Relaxed structures: SrPbS2

In SrPbS2, every Pb atom was replaced by Ge or Sn. Each began in the structure of SrPbS2, and the atoms and the lattice relaxed within its symmetry.

SrPbS2 (R-3m), relaxed in HSE06 (VASP):
{"group": "R-3m", "cell": {"a": 4.248, "c": 20.874}, "sites": [["Pb", "3b", 0, 0, 0.5], ["S", "6c", 0, 0, 0.2505], ["Sr", "3a", 0, 0, 0]]}

SrPbS2 (R-3m), relaxed in vdW-DF2 (VASP):
{"group": "R-3m", "cell": {"a": 4.361, "c": 21.358}, "sites": [["Pb", "3b", 0, 0, 0.5], ["S", "6c", 0, 0, 0.2522], ["Sr", "3a", 0, 0, 0]]}

SrPbS2 (R-3m), relaxed in LDA (SIESTA):
{"group": "R-3m", "cell": {"a": 4.176, "c": 20.516}, "sites": [["Pb", "3b", 0, 0, 0.5], ["S", "6c", 0, 0, 0.2512], ["Sr", "3a", 0, 0, 0]]}

SrGeS2 (R-3m), unstable to distortion according to a learned potential, relaxed in HSE06 (VASP):
{"group": "R-3m", "cell": {"a": 4.07, "c": 19.925}, "sites": [["Ge", "3b", 0, 0, 0.5], ["S", "6c", 0, 0, 0.2427], ["Sr", "3a", 0, 0, 0]]}

SrGeS2 (R-3m), unstable to distortion according to a learned potential, relaxed in PBEsol (VASP):
{"group": "R-3m", "cell": {"a": 4.028, "c": 19.747}, "sites": [["Ge", "3b", 0, 0, 0.5], ["S", "6c", 0, 0, 0.2425], ["Sr", "3a", 0, 0, 0]]}

SrGeS2 (R-3m), unstable to distortion according to a learned potential, relaxed in vdW-DF2 (VASP):
{"group": "R-3m", "cell": {"a": 4.211, "c": 20.425}, "sites": [["Ge", "3b", 0, 0, 0.5], ["S", "6c", 0, 0, 0.2454], ["Sr", "3a", 0, 0, 0]]}

SrGeS2 (R-3m), unstable to distortion according to a learned potential, relaxed in LDA (SIESTA):
{"group": "R-3m", "cell": {"a": 4.006, "c": 19.651}, "sites": [["Ge", "3b", 0, 0, 0.5], ["S", "6c", 0, 0, 0.243], ["Sr", "3a", 0, 0, 0]]}

SrSnS2 (R-3m), relaxed in HSE06 (VASP):
{"group": "R-3m", "cell": {"a": 4.208, "c": 20.681}, "sites": [["S", "6c", 0, 0, 0.2487], ["Sn", "3b", 0, 0, 0.5], ["Sr", "3a", 0, 0, 0]]}

SrSnS2 (R-3m), relaxed in vdW-DF2 (VASP):
{"group": "R-3m", "cell": {"a": 4.329, "c": 21.175}, "sites": [["S", "6c", 0, 0, 0.2507], ["Sn", "3b", 0, 0, 0.5], ["Sr", "3a", 0, 0, 0]]}

SrSnS2 (R-3m), relaxed in LDA (SIESTA):
{"group": "R-3m", "cell": {"a": 4.134, "c": 20.364}, "sites": [["S", "6c", 0, 0, 0.2493], ["Sn", "3b", 0, 0, 0.5], ["Sr", "3a", 0, 0, 0]]}

SrSnS2 (R-3m), held on the lattice of SrPbS2, relaxed in HSE06 (VASP):
{"group": "R-3m", "cell": {"a": 4.248, "c": 20.874}, "sites": [["S", "6c", 0, 0, 0.2487], ["Sn", "3b", 0, 0, 0.5], ["Sr", "3a", 0, 0, 0]]}

SrSnS2 (R-3m), held on the lattice of SrPbS2, relaxed in PBEsol (VASP):
{"group": "R-3m", "cell": {"a": 4.204, "c": 20.665}, "sites": [["S", "6c", 0, 0, 0.2488], ["Sn", "3b", 0, 0, 0.5], ["Sr", "3a", 0, 0, 0]]}

SrSnS2 (R-3m), held on the lattice of SrPbS2, relaxed in vdW-DF2 (VASP):
{"group": "R-3m", "cell": {"a": 4.361, "c": 21.358}, "sites": [["S", "6c", 0, 0, 0.2508], ["Sn", "3b", 0, 0, 0.5], ["Sr", "3a", 0, 0, 0]]}

SrSnS2 (R-3m), held on the lattice of SrPbS2, relaxed in LDA (SIESTA):
{"group": "R-3m", "cell": {"a": 4.176, "c": 20.516}, "sites": [["S", "6c", 0, 0, 0.2493], ["Sn", "3b", 0, 0, 0.5], ["Sr", "3a", 0, 0, 0]]}
